Relaxed structures: Sr2Ge4Sb3As

In Sr2Ge4Sb3As, a fraction x of the Ge atoms was replaced by Pb. Every composition used one cell of 10 atoms with 4 of these sites, and the atoms and the lattice relaxed.

Sr2Ge4Sb3As (Cm), relaxed in r2SCAN:
{"group": "Cm", "cell": {"a": 18.076, "b": 4.209, "c": 7.3, "beta": 97.8}, "sites": [["As", "2a", 0.3791, 0, 0.7916], ["Ge", "2a", 0.1965, 0, 0.4004], ["Ge", "2a", 0.198, 0.5, 0.9009], ["Ge", "2a", 0.3076, 0, 0.0796], ["Ge", "2a", 0.3094, 0.5, 0.6216], ["Sb", "2a", 0.1231, 0.5, 0.2071], ["Sb", "2a", 0.1236, 0, 0.71], ["Sb", "2a", 0.3741, 0.5, 0.2926], ["Sr", "2a", 0.4919, 0.5, 0.9926], ["Sr", "2a", 0.4968, 0, 0.5038]]}

Sr2PbGe3Sb3As (Cm), relaxed in PBEsol:
{"group": "Cm", "cell": {"a": 17.914, "b": 4.279, "c": 7.405, "beta": 97.89}, "sites": [["As", "2a", 0.1199, 0.5, 0.2041], ["Ge", "2a", 0.1867, 0, 0.3839], ["Ge", "2a", 0.1887, 0.5, 0.9126], ["Ge", "2a", 0.3018, 0.5, 0.5996], ["Pb", "2a", 0.3004, 0, 0.0988], ["Sb", "2a", 0.1239, 0, 0.7112], ["Sb", "2a", 0.3804, 0, 0.7727], ["Sb", "2a", 0.3852, 0.5, 0.3153], ["Sr", "2a", 0.0034, 0, 0.0075], ["Sr", "2a", 0.0096, 0.5, 0.4942]]}

Sr2Pb2Ge2Sb3As (Cm), relaxed in PBEsol:
{"group": "Cm", "cell": {"a": 18.144, "b": 4.347, "c": 7.525, "beta": 97.93}, "sites": [["As", "2a", 0.1175, 0.5, 0.2054], ["Ge", "2a", 0.1818, 0, 0.3741], ["Ge", "2a", 0.1848, 0.5, 0.9161], ["Pb", "2a", 0.2983, 0.5, 0.6017], ["Pb", "2a", 0.3014, 0, 0.0989], ["Sb", "2a", 0.1235, 0, 0.7071], ["Sb", "2a", 0.3892, 0.5, 0.2984], ["Sb", "2a", 0.3897, 0, 0.7951], ["Sr", "2a", 0.0059, 0.5, 0.4959], ["Sr", "2a", 0.008, 0, 0.0074]]}

Sr2Pb3GeSb3As (Cm), relaxed in PBEsol:
{"group": "Cm", "cell": {"a": 18.439, "b": 4.417, "c": 7.669, "beta": 97.8}, "sites": [["As", "2a", 0.103, 0.5, 0.2037], ["Ge", "2a", 0.3164, 0, 0.1027], ["Pb", "2a", 0.1867, 0, 0.3668], ["Pb", "2a", 0.1917, 0.5, 0.9249], ["Pb", "2a", 0.3063, 0.5, 0.6076], ["Sb", "2a", 0.1141, 0, 0.7003], ["Sb", "2a", 0.3839, 0.5, 0.281], ["Sb", "2a", 0.3891, 0, 0.8111], ["Sr", "2a", 0.0006, 0.5, 0.4966], ["Sr", "2a", 0.0081, 0, 0.0053]]}

Sr2Pb4Sb3As (Cm), relaxed in r2SCAN:
{"group": "Cm", "cell": {"a": 19.568, "b": 4.523, "c": 7.827, "beta": 97.71}, "sites": [["As", "2a", 0.1012, 0.5, 0.2006], ["Pb", "2a", 0.177, 0, 0.3735], ["Pb", "2a", 0.1813, 0.5, 0.915], ["Pb", "2a", 0.315, 0.5, 0.607], ["Pb", "2a", 0.3171, 0, 0.1029], ["Sb", "2a", 0.1091, 0, 0.7031], ["Sb", "2a", 0.3942, 0.5, 0.2997], ["Sb", "2a", 0.3956, 0, 0.7962], ["Sr", "2a", 0.0041, 0.5, 0.4947], ["Sr", "2a", 0.0053, 0, 0.0074]]}
